CuRh2Al4 (Cmmm)

This crystal was derived from IrRh2Al4 (Cmmm) by replacing Ir by Cu.

Structure relaxed by r2SCAN in our DFT code. Relaxed separately: PBEsol (our DFT code), the machine-learned potential PET-OMat-S and rev-vdW-DF2 (VASP).

Computing times, on virtual CPUs of a shared AMD EPYC server
Method | k-points | One run
r2SCAN (our DFT code) | 8×8×9 | 45 s on 1 CPU
PBEsol (our DFT code) | 8×8×9 | 34 s on 1 CPU
rev-vdW-DF2 (VASP) | 8×8×9 | not given
rSCAN (VASP) | 8×8×9 | not given
HSE06 (our DFT code) | 7×7×7 | 34 s on 4 CPUs
PET-OMat-S | n/a | under 1 s on 1 CPU
One run is the wall time to compute the 7-atom cell from scratch, at fixed geometry with those k-points, plus any analysis of its bands, orbitals and charges, which differs between methods.

The resistivity is only the part that phonons cause in a perfect, ordered crystal, by the Boltzmann equation with harmonic phonons and no thermal expansion. In tests, half of 74 compounds measured 1.1 to 2 times r2SCAN's value, or 1.2 to 2.1 times PBEsol's, in part from their defects. A quarter measured more, carbides often several times as much, and a few about a third less than was computed. The mean over directions is the inverse of the mean conductivity, and is near a polycrystal's value. The density of states is a broadened average over interpolated bands, and can be 20% or more from the value at the Fermi level itself.

The crystal is orthorhombic (Cmmm). Its primitive cell in POSCAR format:
CuRh2Al4
1.0
2.9523 -4.1386 0
2.9523 4.1386 0
0 0 4.1457
Al Rh Cu
4 2 1
Direct
0 0.5 0.5
0.5 0 0.5
0.223 0.223 0
0.777 0.777 0
0.7332 0.2668 0
0.2668 0.7332 0
0.5 0.5 0.5

Property | r2SCAN | PBEsol | PET-OMat-S | rev-vdW-DF2
Formation energy (eV/atom) | −0.752 | −0.694 | −0.687 | −0.680
Volume per atom (Å³) | 14.47 | 14.39 | 14.79 | 14.65
Resistivity from phonons at 300 K (mean over directions), in μΩ cm | 35.3 | 32.6 | n/a | n/a
Bulk modulus (GPa) | n/a | 157 | 142 | n/a
Density of states at E_F (states/eV per atom) | 0.35 | 0.37 | n/a | 0.39
Shear modulus (GPa) | n/a | 73 | 63 | n/a

It has no band gap in r2SCAN. It has none in HSE06 either.

At 0 K, r2SCAN finds no imaginary vibration in a supercell of 84 atoms.